Relaxed structures: ScIn2GaO6

One point defect at a time was put into ScIn2GaO6: Sc vacancy; Ga-on-In antisite (site 2 of 2). The perfect cell has 40 atoms. Its lattice was held, and the atoms relaxed.

A neutral Sc vacancy in ScIn2GaO6 (R3), 40-atom cell, spin-polarized, relaxed in PBE:
{"group": "R3", "cell": {"a": 10.772, "c": 14.426}, "sites": [["Ga", "3a", 0, 0, 0.3527], ["Ga", "9b", 0.0012, 0.4962, 0.3548], ["In", "3a", 0, 0, 0.1402], ["In", "3a", 0, 0, 0.8336], ["In", "9b", 0.0023, 0.4984, 0.8605], ["In", "9b", 0.0041, 0.5027, 0.1363], ["O", "9b", 0.0071, 0.6907, 0.081], ["O", "9b", 0.0094, 0.1861, 0.08], ["O", "9b", 0.0117, 0.1706, 0.7503], ["O", "9b", 0.0196, 0.3367, 0.59], ["O", "9b", 0.0291, 0.8112, 0.5887], ["O", "9b", 0.1471, 0.1434, 0.2555], ["O", "9b", 0.1682, 0.6854, 0.5834], ["O", "9b", 0.1742, 0.0246, 0.4165], ["Sc", "9b", 0.0022, 0.5039, 0.6456]]}

A neutral Ga-on-In antisite (site 2 of 2) in ScIn2GaO6 (R3), 40-atom cell, relaxed in PBE:
{"group": "R3", "cell": {"a": 10.772, "c": 14.426}, "sites": [["Ga", "3a", 0, 0, 0.1433], ["Ga", "3a", 0, 0, 0.3498], ["Ga", "9b", 0.1683, 0.8308, 0.6877], ["In", "3a", 0, 0, 0.8599], ["In", "9b", 0.001, 0.5004, 0.1408], ["In", "9b", 0.0048, 0.5022, 0.8592], ["O", "9b", 0.0077, 0.1732, 0.0829], ["O", "9b", 0.009, 0.686, 0.0791], ["O", "9b", 0.0146, 0.1616, 0.7476], ["O", "9b", 0.0192, 0.8346, 0.5867], ["O", "9b", 0.0224, 0.3371, 0.5892], ["O", "9b", 0.1461, 0.1379, 0.2492], ["O", "9b", 0.163, 0.6858, 0.5868], ["O", "9b", 0.1759, 0.0207, 0.4123], ["Sc", "3a", 0, 0, 0.6451], ["Sc", "9b", 0.0001, 0.5008, 0.6457]]}
